Relaxed structures: ZnIn2GeN4

In ZnIn2GeN4, every Ge atom was replaced by Si or Sn. Each began in the structure of ZnIn2GeN4, and the atoms and the lattice relaxed within its symmetry.

ZnIn2GeN4 (I-42m), relaxed in HSE06 (our DFT code):
{"group": "I-42m", "cell": {"a": 4.774, "c": 9.364}, "sites": [["Ge", "2b", 0, 0, 0.5], ["In", "4d", 0, 0.5, 0.25], ["N", "8i", 0.2307, 0.2307, 0.6113], ["Zn", "2a", 0, 0, 0]]}

ZnIn2GeN4 (I-42m), relaxed in SOGGA (VASP):
{"group": "I-42m", "cell": {"a": 4.751, "c": 9.373}, "sites": [["Ge", "2b", 0, 0, 0.5], ["In", "4d", 0, 0.5, 0.25], ["N", "8i", 0.233, 0.233, 0.6102], ["Zn", "2a", 0, 0, 0]]}

ZnIn2GeN4 (I-42m), relaxed in PBE0 (our DFT code):
{"group": "I-42m", "cell": {"a": 4.772, "c": 9.363}, "sites": [["Ge", "2b", 0, 0, 0.5], ["In", "4d", 0, 0.5, 0.25], ["N", "8i", 0.2308, 0.2308, 0.6113], ["Zn", "2a", 0, 0, 0]]}

ZnIn2GeN4 (I-42m), relaxed in LDA (SIESTA):
{"group": "I-42m", "cell": {"a": 4.736, "c": 9.355}, "sites": [["Ge", "2b", 0, 0, 0.5], ["In", "4d", 0, 0.5, 0.25], ["N", "8i", 0.2349, 0.2349, 0.6105], ["Zn", "2a", 0, 0, 0]]}

ZnIn2SiN4 (I-42m), relaxed in PBEsol (our DFT code):
{"group": "I-42m", "cell": {"a": 4.7, "c": 9.176}, "sites": [["In", "4d", 0, 0.5, 0.25], ["N", "8i", 0.222, 0.222, 0.6059], ["Si", "2b", 0, 0, 0.5], ["Zn", "2a", 0, 0, 0]]}

ZnIn2SiN4 (I-42m), relaxed in SOGGA (VASP):
{"group": "I-42m", "cell": {"a": 4.694, "c": 9.154}, "sites": [["In", "4d", 0, 0.5, 0.25], ["N", "8i", 0.2222, 0.2222, 0.6058], ["Si", "2b", 0, 0, 0.5], ["Zn", "2a", 0, 0, 0]]}

ZnIn2SiN4 (I-42m), relaxed in PBE0 (our DFT code):
{"group": "I-42m", "cell": {"a": 4.714, "c": 9.135}, "sites": [["In", "4d", 0, 0.5, 0.25], ["N", "8i", 0.2199, 0.2199, 0.6069], ["Si", "2b", 0, 0, 0.5], ["Zn", "2a", 0, 0, 0]]}

ZnIn2SnN4 (I-42m), relaxed in PBEsol (our DFT code):
{"group": "I-42m", "cell": {"a": 4.862, "c": 9.771}, "sites": [["In", "4d", 0, 0.5, 0.25], ["N", "8i", 0.248, 0.248, 0.1178], ["Sn", "2b", 0, 0, 0.5], ["Zn", "2a", 0, 0, 0]]}

ZnIn2SnN4 (I-42m), relaxed in r2SCAN (our DFT code):
{"group": "I-42m", "cell": {"a": 4.875, "c": 9.787}, "sites": [["In", "4d", 0, 0.5, 0.25], ["N", "8i", 0.2494, 0.2494, 0.1179], ["Sn", "2b", 0, 0, 0.5], ["Zn", "2a", 0, 0, 0]]}

ZnIn2SnN4 (I-42m), relaxed in SOGGA (VASP):
{"group": "I-42m", "cell": {"a": 4.851, "c": 9.754}, "sites": [["In", "4d", 0, 0.5, 0.25], ["N", "8i", 0.248, 0.248, 0.1177], ["Sn", "2b", 0, 0, 0.5], ["Zn", "2a", 0, 0, 0]]}

ZnIn2SnN4 (I-42m), relaxed in PBE0 (our DFT code):
{"group": "I-42m", "cell": {"a": 4.869, "c": 9.757}, "sites": [["In", "4d", 0, 0.5, 0.25], ["N", "8i", 0.2487, 0.2487, 0.6186], ["Sn", "2b", 0, 0, 0.5], ["Zn", "2a", 0, 0, 0]]}

ZnIn2SnN4 (I-42m), relaxed in LDA (SIESTA):
{"group": "I-42m", "cell": {"a": 4.842, "c": 9.735}, "sites": [["In", "4d", 0, 0.5, 0.25], ["N", "8i", 0.2464, 0.2464, 0.1179], ["Sn", "2b", 0, 0, 0.5], ["Zn", "2a", 0, 0, 0]]}

ZnIn2SiN4 (I-42m), held on the lattice of ZnIn2GeN4, relaxed in HSE06 (our DFT code):
{"group": "I-42m", "cell": {"a": 4.774, "c": 9.364}, "sites": [["In", "4d", 0, 0.5, 0.25], ["N", "8i", 0.2181, 0.2181, 0.6075], ["Si", "2b", 0, 0, 0.5], ["Zn", "2a", 0, 0, 0]]}

ZnIn2SiN4 (I-42m), held on the lattice of ZnIn2GeN4, relaxed in PBEsol (our DFT code):
{"group": "I-42m", "cell": {"a": 4.761, "c": 9.395}, "sites": [["In", "4d", 0, 0.5, 0.25], ["N", "8i", 0.2204, 0.2204, 0.6065], ["Si", "2b", 0, 0, 0.5], ["Zn", "2a", 0, 0, 0]]}

ZnIn2SiN4 (I-42m), held on the lattice of ZnIn2GeN4, relaxed in r2SCAN (our DFT code):
{"group": "I-42m", "cell": {"a": 4.774, "c": 9.396}, "sites": [["In", "4d", 0, 0.5, 0.25], ["N", "8i", 0.2188, 0.2188, 0.6066], ["Si", "2b", 0, 0, 0.5], ["Zn", "2a", 0, 0, 0]]}

ZnIn2SiN4 (I-42m), held on the lattice of ZnIn2GeN4, relaxed in SOGGA (VASP):
{"group": "I-42m", "cell": {"a": 4.751, "c": 9.372}, "sites": [["In", "4d", 0, 0.5, 0.25], ["N", "8i", 0.2207, 0.2207, 0.6064], ["Si", "2b", 0, 0, 0.5], ["Zn", "2a", 0, 0, 0]]}

ZnIn2SiN4 (I-42m), held on the lattice of ZnIn2GeN4, relaxed in PBE0 (our DFT code):
{"group": "I-42m", "cell": {"a": 4.772, "c": 9.363}, "sites": [["In", "4d", 0, 0.5, 0.25], ["N", "8i", 0.2182, 0.2182, 0.6075], ["Si", "2b", 0, 0, 0.5], ["Zn", "2a", 0, 0, 0]]}
